Orthorhombic YMnGe3 from first principles

The starting structure is that of ErCoSi3 (Cmmm), with Co replaced by Mn, Si replaced by Ge, and Er replaced by Y.

Method
VASP relaxed the atoms and the lattice in PBE, with PBE PAW potentials (Mn_pv, Ge_d, Y_sv), a 520 eV cutoff, Gaussian smearing of 0.1 eV and 7×7×1 k-points along the computed cell's own vectors. The spins are collinear and spin–orbit coupling is left out, so no moment has an orbital part. An atom's moment is the part within a sphere round it, so the atoms' moments needn't add up to the cell's. In a test, such moments on V to Ni lay typically 0.2 to 0.4 μB from measured ordered moments. In a test, a search of spin orders like the one below ended with antiparallel spins for three in four known antiferromagnets, and with parallel ones for seven in eight ferromagnets.

Computing times, on virtual CPUs of a shared server
Method | k-points | Work | Runs | Total CPU time
PBE (VASP) | 7×7×1 | 1 cell of 20 atoms, relaxed | 21 | 16 h
A total includes any relaxation, mostly from another method's geometry, and further runs for band edges, spin states, other properties or references, whose cells and meshes can differ.

The PBE formation energy is against the pure elements, each relaxed by the same method, and has no fitted corrections. In a test on known compounds, such values lay typically 0.05 eV per atom from measured enthalpies, and over 0.18 in one case of ten. It doesn't show whether the crystal is stable against other compounds.

Results
Property | Method and value
Net spin moment of the 20-atom cell | PBE gives 0.01 μB
Formation energy | PBE gives −0.350 eV/atom
Volume | PBE gives 19.21 Å³ per atom

In PBE the state given has antiparallel spins that cancel, and no gap or one of under 0.1 eV. Its spins started with sizes of 4 μB on Mn. The cell was doubled to hold this order. The crystal was first relaxed from a start with parallel spins, and two other patterns of signs were then tried at that geometry. The lower lay 29 meV per atom of Mn below the first state, so it was relaxed in its turn and is the one given. The first had parallel spins, with a net moment of 9.12 μB for this cell. An order that wasn't tried may lie lower. The relaxation kept the symmetry of the atoms and their starting spins. Any distortions of under 0.02 Å were then averaged out.

Structure
The crystal is orthorhombic (Cmmm). Its 20-atom cell in extended XYZ format, in Å:
20
Lattice="4.1364 0 0 0 0 4.1458 0 -22.4092 0" pbc="T T T"
Mn 2.068 -8.733 0
Mn 0 -2.472 0
Mn 0 -19.937 0
Mn 2.068 -13.677 0
Ge 2.068 -9.926 2.073
Ge 0 -1.279 2.073
Ge 2.068 -6.369 0
Ge 0 -4.836 0
Ge 2.068 -1.27 0
Ge 0 -9.935 0
Ge 0 -21.131 2.073
Ge 2.068 -12.483 2.073
Ge 0 -17.573 0
Ge 2.068 -16.04 0
Ge 0 -12.474 0
Ge 2.068 -21.139 0
Y 2.068 -3.807 2.073
Y 0 -7.397 2.073
Y 0 -15.012 2.073
Y 2.068 -18.602 2.073

Spin moments in μB, in the same order of atoms:
PBE: −2.16 2.16 2.16 −2.16 0.04 −0.04 0.03 −0.03 −0.04 0.04 −0.04 0.04 −0.03 0.03 0.04 −0.04 0.02 −0.02 −0.02 0.02